Computed properties of VNi2Si2 (I4/mmm)

This crystal was modelled from ZrNi2Si2 (I4/mmm) by replacing Zr by Ti, then replacing Ti by V.

Method
r2SCAN: meta-GGA DFT (our DFT code), gave the structure
HSE06: hybrid DFT (our DFT code), relaxed for itself
PBEsol: plane-wave DFT (our DFT code), relaxed for itself
PET-OMat-S: machine-learned potential, relaxed for itself

Computing times, on virtual CPUs of a shared AMD EPYC server
Method | k-points | One run
r2SCAN (our DFT code) | 11×11×11 | 79 s on 1 CPU
r2SCAN (VASP) | 11×11×11 | not given
PBEsol (our DFT code) | 11×11×11 | 48 s on 1 CPU
r2SCAN+SOC (VASP) | 11×11×11 | not given
r2SCAN (our DFT code, second run) | 11×11×11 | 42 s on 1 CPU
HSE06 (our DFT code) | 9×9×9 | 49 s on 8 CPUs
HISS (our DFT code) | 9×9×9 | 48 s on 8 CPUs
PET-OMat-S | n/a | under 1 s on 1 CPU
One run is the wall time to compute the 5-atom cell from scratch, at fixed geometry with those k-points, plus any analysis of its bands, orbitals and charges, which differs between methods.

r2SCAN tends to overstate a metal's moments. HSE06 tends to make a metal's bands too wide and its moments too large, so a GGA is often nearer to measurement. The density of states is a broadened average over interpolated bands, and can be 20% or more from the value at the Fermi level itself. The spins were started parallel, and another order may lie lower.

Properties
Property | r2SCAN | HSE06 | PBEsol | PET-OMat-S
Formation energy (eV/atom) | −0.420 | −0.489 | −0.453 | −0.399
Spin moment per atom (μB) | 0.22 | 0.22 | 0.19 | n/a
Volume per atom (Å³) | 12.25 | 12.18 | 12.13 | 12.44
Bulk modulus (GPa) | n/a | n/a | n/a | 179
Density of states at E_F (states/eV per atom) | 0.31 | 0.25 | 0.57 | n/a
Highest phonon at Γ (cm⁻¹) | 588 | 589 | 589 | 576

It has no band gap in r2SCAN, and the states at the Fermi level are mainly Ni d and V d. It has none in HSE06 or HISS either. BLYP in the program VASP disagrees on the formation energy, giving −0.232 eV/atom. N12 in the program VASP disagrees on the formation energy, giving −0.619 eV/atom.

Stability
At 0 K, r2SCAN finds no imaginary vibration at the zone centre, though HSE06 finds it unstable against strain.

Structure
The crystal is tetragonal (I4/mmm). Its primitive cell in extended XYZ format, in Å:
5
Lattice="0 -3.466 0 -3.466 0 0 1.733 -1.733 -5.0993" pbc="T T T"
Si -1.733 -1.733 -1.13
Si 0 -3.466 -3.97
Ni -1.733 -3.466 -2.55
Ni 0 -1.733 -2.55
V 0 0 0